CaPtGe (Imm2)

The starting structure is a calculated one from the Open Quantum Materials Database.

How was it computed?
We optimised the atoms and lattice with plane-wave r2SCAN in our DFT code, keeping the symmetry. For comparison we relaxed it with PBEsol (our DFT code) and the machine-learned potential PET-OMAD-S.

Computing times, on virtual CPUs of a shared AMD EPYC server
Method | k-points | One run
r2SCAN (our DFT code) | 10×10×10 | 2.7 min on 1 CPU
r2SCAN (VASP) | 10×10×10 | not given
PBEsol (our DFT code) | 10×10×10 | 1.7 min on 1 CPU
SCAN+rVV10 (VASP) | 10×10×10 | not given
r2SCAN+rVV10 (VASP) | 10×10×10 | not given
HSE06 (our DFT code) | 10×10×10 | 62 s on 16 CPUs
PET-OMAD-S | n/a | under 1 s on 1 CPU
One run is the wall time to compute the 6-atom cell from scratch, at fixed geometry with those k-points, plus any analysis of its bands, orbitals and charges, which differs between methods.

The density of states is a broadened average over interpolated bands, and can be 20% or more from the value at the Fermi level itself.

Where are the atoms?
data_CaPtGe
_symmetry_space_group_name_H-M 'Imm2'
_symmetry_Int_Tables_number 44
_cell_length_a 4.336
_cell_length_b 7.321
_cell_length_c 7.475
_cell_angle_alpha 90
_cell_angle_beta 90
_cell_angle_gamma 90
loop_
_atom_site_label
_atom_site_fract_x
_atom_site_fract_y
_atom_site_fract_z
Ca1 0 0 0.0006
Ca2 0 0.5 0.0979
Ge1 0 0.3122 0.7145
Pt1 0 0.208 0.3873

What does the calculation predict?
Property | r2SCAN | PBEsol | PET-OMAD-S
Formation energy (eV/atom) | −0.979 | −0.919 | −0.923
Volume per atom (Å³) | 19.77 | 19.34 | 19.38
Bulk modulus (GPa) | n/a | 99 | 92
Density of states at E_F (states/eV per atom) | 0.34 | 0.37 | n/a
Shear modulus (GPa) | n/a | 43 | 41
Debye temperature from elasticity (K) | n/a | 274 | 269
Highest phonon at Γ (cm⁻¹) | n/a | 234 | 230

It has no band gap in r2SCAN. It has none in HSE06 either.

What is known of its stability?
At 0 K, PBEsol finds no imaginary vibration at the zone centre.